Crystal record: Eu2Rh5Si4 (Fmmm)

The starting structure is that of Sr2Rh5B4 (Fmmm), with Sr replaced by Eu, and B replaced by Si.

VASP relaxed the atoms and the lattice in PBE+U, with PBE PAW potentials (Si, Rh_pv, Eu), a 520 eV cutoff, Gaussian smearing of 0.1 eV, U = 6 eV on Eu f and 6×6×6 k-points along the computed cell's own vectors. The spins are collinear and spin–orbit coupling is left out, so no moment has an orbital part. An atom's moment is the part within a sphere round it, so the atoms' moments needn't add up to the cell's. In a test, a search of spin orders like the one below ended with antiparallel spins for three in four known antiferromagnets, and with parallel ones for seven in eight ferromagnets.

Computing times, on virtual CPUs of a shared Intel Xeon server
Method | k-points | Work | Runs | Total CPU time
PBE+U (VASP) | 6×6×6 | 1 cell of 11 atoms, relaxed | 7 | 45 h
A total includes any relaxation, mostly from another method's geometry, and further runs for band edges, spin states, other properties or references, whose cells and meshes can differ.

A machine-learned potential finds that the relaxed structure, once disturbed, distorts and gains about 13 meV per atom or more. The atoms moved far, or the cell changed much in shape, as it relaxed. So its bonds may not be those of the starting structure. The PBE+U formation energy is against the pure elements, each relaxed by the same method, and has no fitted corrections. In a test on known compounds, such values lay typically 0.05 eV per atom from measured enthalpies, and over 0.18 in one case of ten. It doesn't show whether the crystal is stable against other compounds.

The crystal is orthorhombic, Fmmm (No. 69), with a = 5.730 Å, b = 10.030 Å, c = 13.720 Å. These and the sites are of the conventional cell, and the computed one has 11 atoms.

Element | Site | Position | Spin moment in PBE+U (μB)
Si | 16m | 0, 0.3407, 0.1293 | 0.00
Rh | 4b | 0, 0, 1/2 | −0.03
Rh | 8e | 1/4, 1/4, 0 | −0.04
Rh | 8f | 1/4, 1/4, 1/4 | 0.00
Eu | 8i | 0, 0, 0.1303 | 6.71

Net spin moment of the 11-atom cell: PBE+U gives 14.18 μB
Formation energy: PBE+U gives −0.865 eV/atom
Volume: PBE+U gives 17.92 Å³ per atom

In PBE+U the state given has parallel spins, and no gap or one of under 0.1 eV. Its spins started with sizes of 7 μB on Eu. The crystal was first relaxed from a start with parallel spins, and two other patterns of signs were then tried at that geometry. The first state is the one given. The nearest other had antiparallel spins that cancel, and lay 3 meV per atom of Eu above it. So small a difference leaves the true order open. The relaxation kept the symmetry of the atoms and their starting spins. Any distortions of under 0.02 Å were then averaged out.